Relaxed structures: Ga2Al2N3P

One point defect at a time was put into Ga2Al2N3P: N vacancy (site 3 of 3); N-on-P antisite; P-on-Ga antisite (next to 1 N). The perfect cell has 32 atoms. Its lattice was held, and the atoms relaxed.

Ga2Al2N3P (R3m), relaxed in PBEsol:
{"group": "R3m", "cell": {"a": 3.272, "c": 33.132}, "sites": [["Al", "3a", 0, 0, 0.239], ["Al", "3a", 0, 0, 0.7539], ["Ga", "3a", 0, 0, 0.0121], ["Ga", "3a", 0, 0, 0.4964], ["N", "3a", 0, 0, 0.071], ["N", "3a", 0, 0, 0.5562], ["N", "3a", 0, 0, 0.8111], ["P", "3a", 0, 0, 0.3104]]}

A neutral N vacancy (site 3 of 3) in Ga2Al2N3P (R3m), 32-atom cell, relaxed in PBEsol:
{"group": "R3m", "cell": {"a": 6.545, "c": 33.132}, "sites": [["Al", "3a", 0, 0, 0.2383], ["Al", "3a", 0, 0, 0.7529], ["Al", "9b", 0.1674, 0.3348, 0.5727], ["Al", "9b", 0.1751, 0.3502, 0.0853], ["Ga", "3a", 0, 0, 0.0356], ["Ga", "3a", 0, 0, 0.4961], ["Ga", "9b", 0.0004, 0.5002, 0.4953], ["Ga", "9b", 0.1735, 0.3471, 0.3435], ["N", "3a", 0, 0, 0.5565], ["N", "3a", 0, 0, 0.8103], ["N", "9b", 0.001, 0.5005, 0.8095], ["N", "9b", 0.1667, 0.3334, 0.8887], ["N", "9b", 0.1682, 0.3364, 0.4028], ["P", "3a", 0, 0, 0.3103], ["P", "9b", 0.1909, 0.3817, 0.6453]]}

A neutral N vacancy (site 3 of 3) in Ga2Al2N3P (R3m), 32-atom cell, relaxed in r2SCAN:
{"group": "R3m", "cell": {"a": 6.563, "c": 33.043}, "sites": [["Al", "3a", 0, 0, 0.2527], ["Al", "3a", 0, 0, 0.7385], ["Al", "9b", 0.1677, 0.3354, 0.0732], ["Al", "9b", 0.1749, 0.3498, 0.5849], ["Ga", "3a", 0, 0, 0.5333], ["Ga", "3a", 0, 0, 0.9963], ["Ga", "9b", 0.0007, 0.5003, 0.9953], ["Ga", "9b", 0.1704, 0.3408, 0.8432], ["N", "3a", 0, 0, 0.0568], ["N", "3a", 0, 0, 0.3101], ["N", "9b", 0, 0.5, 0.0555], ["N", "9b", 0.0011, 0.5006, 0.3093], ["N", "9b", 0.1678, 0.3356, 0.9028], ["P", "3a", 0, 0, 0.81], ["P", "9b", 0.1842, 0.3684, 0.1461]]}

A neutral N-on-P antisite in Ga2Al2N3P (R3m), 32-atom cell, relaxed in PBEsol:
{"group": "R3m", "cell": {"a": 6.545, "c": 33.132}, "sites": [["Al", "3a", 0, 0, 0.2491], ["Al", "3a", 0, 0, 0.7515], ["Al", "9b", 0.1672, 0.3343, 0.5729], ["Al", "9b", 0.1674, 0.3349, 0.0866], ["Ga", "3a", 0, 0, 0.0123], ["Ga", "3a", 0, 0, 0.4968], ["Ga", "9b", 0.0297, 0.5149, 0.0076], ["Ga", "9b", 0.1682, 0.3363, 0.831], ["N", "3a", 0, 0, 0.071], ["N", "3a", 0, 0, 0.3129], ["N", "3a", 0, 0, 0.5566], ["N", "3a", 0, 0, 0.8107], ["N", "9b", 0.0055, 0.5027, 0.0683], ["N", "9b", 0.1667, 0.3335, 0.1444], ["N", "9b", 0.1691, 0.3382, 0.8918], ["P", "9b", 0.167, 0.334, 0.6438]]}

A neutral N-on-P antisite in Ga2Al2N3P (R3m), 32-atom cell, relaxed in r2SCAN:
{"group": "R3m", "cell": {"a": 6.563, "c": 33.043}, "sites": [["Al", "3a", 0, 0, 0.2513], ["Al", "3a", 0, 0, 0.749], ["Al", "9b", 0.1672, 0.3344, 0.0733], ["Al", "9b", 0.1674, 0.3349, 0.5865], ["Ga", "3a", 0, 0, 0.5119], ["Ga", "3a", 0, 0, 0.9968], ["Ga", "9b", 0.0291, 0.5145, 0.5071], ["Ga", "9b", 0.1683, 0.3365, 0.331], ["N", "3a", 0, 0, 0.0568], ["N", "3a", 0, 0, 0.3106], ["N", "3a", 0, 0, 0.5709], ["N", "3a", 0, 0, 0.8128], ["N", "9b", 0.0058, 0.5029, 0.5683], ["N", "9b", 0.1668, 0.3335, 0.6444], ["N", "9b", 0.1688, 0.3375, 0.3919], ["P", "9b", 0.1672, 0.3344, 0.1441]]}

A neutral P-on-Ga antisite (next to 1 N) in Ga2Al2N3P (R3m), 32-atom cell, relaxed in PBEsol:
32
Lattice="-3.2724 -5.668 0 -6.5448 0 0 0 -3.7786 -11.044" pbc="T T T"
P -9.442 -9.229 -11.018
Ga -4.96 -6.641 -10.6
Ga -8.152 -6.499 -10.594
Ga -3.161 -3.808 -10.594
N -8.259 -6.651 -8.673
N -4.97 -6.647 -8.669
N -3.346 -3.825 -8.673
N -6.664 -3.846 -8.439
Al -5.046 -2.912 -8.179
Al -6.624 -5.667 -8.116
Al -3.336 -5.703 -8.134
Al -1.676 -2.9 -8.116
N -6.59 -5.72 -6.216
N -3.319 -5.693 -6.238
N -4.942 -2.852 -6.246
N -1.705 -2.845 -6.216
Ga -1.665 -4.738 -5.659
Ga -6.588 -7.58 -5.647
Ga -3.319 -7.596 -5.649
Ga -4.966 -4.742 -5.649
N -8.201 -4.733 -3.664
N -4.932 -4.727 -3.654
N -6.561 -1.906 -3.654
N -3.262 -1.882 -3.688
Al -8.174 -6.636 -3.212
Al -3.291 -3.759 -3.212
Al -4.911 -6.613 -3.117
Al -6.564 -3.788 -3.111
P -3.245 -3.566 -0.899
P -4.712 -1.024 -0.899
P -6.601 -3.81 -0.695
P -1.359 -0.783 -0.694
